Crystal record: SbAs3O4F4 (P1)

SbAs3O4F4 was modelled from AsOF (P1) by replacing 25% of the As by Sb in an ordered pattern.

Our DFT code relaxed the cell in rVV10, with our DFT code's soft PAW datasets, plane waves to 420 eV, Gaussian smearing of 0.02 eV. A copy was also relaxed with the hybrid HSE06+D3(BJ) (our DFT code).

Computing times, on virtual CPUs of a shared AMD EPYC server
Method | k-points | One run
rVV10 (our DFT code) | 5×5×5 | 1.7 min on 1 CPU
r2SCAN+D3(BJ) (our DFT code) | 5×5×5 | 2 min on 1 CPU
r2SCAN50 (VASP) | 3×3×3 | not given
HSE06+D3(BJ) (our DFT code) | 3×3×3 | 1.8 min on 1 CPU
HSE06+D3(BJ) (VASP) | 3×3×3 | not given
HSE06+BSE (VASP) | 6×6×6 | not given
One run is the wall time to compute the 12-atom cell from scratch, at fixed geometry with those k-points, plus any analysis of its bands, orbitals and charges, which differs between methods. Semilocal runs correct the energies, forces and stresses of HSE06+D3(BJ) (our DFT code) for a coarse k-mesh, and a single run's time leaves them out. The time of a method with +BSE in its name includes its semilocal bands and screening, but not the run whose gap it borrows.

Spin-orbit coupling is left out of the properties listed below, though the crystal holds Sb. HSE06+D3(BJ) (our DFT code): In tests on layered crystals, this functional made a layer's own lattice about 1% too small, and put the layers about 3% too close. The HSE06+D3(BJ) k-mesh is coarse, which can put its gap about 0.05 eV off. The geometry comes from the rVV10 functional, which tends to make lattice constants too large, by up to about 3%.

data_SbAs3O4F4
_symmetry_space_group_name_H-M 'P1'
_symmetry_Int_Tables_number 1
_cell_length_a 5.95
_cell_length_b 6.14
_cell_length_c 6.466
_cell_angle_alpha 110.11
_cell_angle_beta 109.03
_cell_angle_gamma 97.4
loop_
_atom_site_label
_atom_site_fract_x
_atom_site_fract_y
_atom_site_fract_z
O1 0.0356 0.8375 0.1893
O2 0.5156 0.334 0.1748
O3 0.9714 0.2984 0.1791
O4 0.4819 0.7816 0.185
F1 0.66 0.8493 0.8133
F2 0.1869 0.3722 0.8127
F3 0.9347 0.6225 0.5471
F4 0.4604 0.1197 0.5539
Sb1 0.0263 0.0012 0.9619
As1 0.5224 0.5104 0.9906
As2 0.3056 0.7942 0.3795
As3 0.7989 0.2931 0.3627

Property | rVV10 | HSE06+D3(BJ)
Band gap (eV) | 3.38 | 5.12
Formation energy (eV/atom) | −1.746 | −1.655
Volume per atom (Å³) | 16.82 | 17.04
Bulk modulus (GPa) | 18 | 12

In rVV10 the gap is indirect; the conduction edge is mainly As p and Sb p. r2SCAN50 typically makes a semiconductor's gap 2.2 eV too wide. The hybrid r2SCAN50 in the program VASP disagrees on the band gap, giving 7.50 eV. Excitons were added by the Bethe-Salpeter equation (HSE06+BSE, in VASP), on PBEsol bands moved rigidly to the gap of HSE06+D3(BJ). A supercell's folded zone can make an indirect gap and its exciton count as direct. In tests, such excitons' binding energies lay up to 35% above those of published calculations. The ions are held still. In a polar crystal their screening weakens the real binding, at times severalfold if it is well under 1 eV. The equation's k-mesh and limited bands can put its refractive index 5% off, or 10% near the absorption edge. HSE06's gap is often 1 to 3 eV too narrow in a wide-gap crystal, and about 1 eV in a thin film, which puts the excitons too low by as much, and an index up to 15% too high. In HSE06+BSE, the lowest direct exciton's binding energy is 0.96 eV, the lowest bright exciton's energy is 4.25 eV and the mean refractive index at 589 nm is 1.99. The binding energy counts from the smallest direct gap, and that exciton is bright.

At 0 K, rVV10 finds no imaginary vibration at the zone centre.